Relaxed structures: AgInS2

In AgInS2, a fraction x of the In atoms was replaced by Sc. Every composition used one cell of 8 atoms with 2 of these sites, and the atoms and the lattice relaxed.

AgInS2 (I-42d), relaxed in SCAN0 (VASP):
{"group": "I-42d", "cell": {"a": 5.869, "c": 11.264}, "sites": [["Ag", "4a", 0, 0, 0], ["In", "4b", 0, 0, 0.5], ["S", "8d", 0.2348, 0.75, 0.625]]}

Ag2ScInS4 (I-4), relaxed in HSE06 (our DFT code):
{"group": "I-4", "cell": {"a": 5.863, "c": 11.473}, "sites": [["Ag", "2a", 0, 0, 0], ["Ag", "2c", 0, 0.5, 0.25], ["In", "2b", 0, 0, 0.5], ["S", "8g", 0.2319, 0.7491, 0.6258], ["Sc", "2d", 0, 0.5, 0.75]]}

Ag2ScInS4 (I-4), relaxed in PBEsol (our DFT code):
{"group": "I-4", "cell": {"a": 5.732, "c": 11.458}, "sites": [["Ag", "2a", 0, 0, 0], ["Ag", "2c", 0, 0.5, 0.25], ["In", "2b", 0, 0, 0.5], ["S", "8g", 0.2418, 0.7482, 0.626], ["Sc", "2d", 0, 0.5, 0.75]]}

Ag2ScInS4 (I-4), relaxed in r2SCAN+rVV10 (our DFT code):
{"group": "I-4", "cell": {"a": 5.803, "c": 11.423}, "sites": [["Ag", "2a", 0, 0, 0], ["Ag", "2c", 0, 0.5, 0.25], ["In", "2b", 0, 0, 0.5], ["S", "8g", 0.2367, 0.7489, 0.6258], ["Sc", "2d", 0, 0.5, 0.75]]}

Ag2ScInS4 (I-4), relaxed in SCAN0 (VASP):
{"group": "I-4", "cell": {"a": 5.829, "c": 11.399}, "sites": [["Ag", "2a", 0, 0, 0], ["Ag", "2c", 0, 0.5, 0.25], ["In", "2b", 0, 0, 0.5], ["S", "8g", 0.2327, 0.7501, 0.6254], ["Sc", "2d", 0, 0.5, 0.75]]}

Ag2ScInS4 (I-4), relaxed in WC (SIESTA):
{"group": "I-4", "cell": {"a": 5.746, "c": 11.496}, "sites": [["Ag", "2a", 0, 0, 0], ["Ag", "2c", 0, 0.5, 0.25], ["In", "2b", 0, 0, 0.5], ["S", "8g", 0.2421, 0.7467, 0.6267], ["Sc", "2d", 0, 0.5, 0.75]]}

AgScS2 (I-42d), relaxed in WC (SIESTA):
{"group": "I-42d", "cell": {"a": 5.628, "c": 11.749}, "sites": [["Ag", "4a", 0, 0, 0], ["S", "8d", 0.2368, 0.75, 0.625], ["Sc", "4b", 0, 0, 0.5]]}
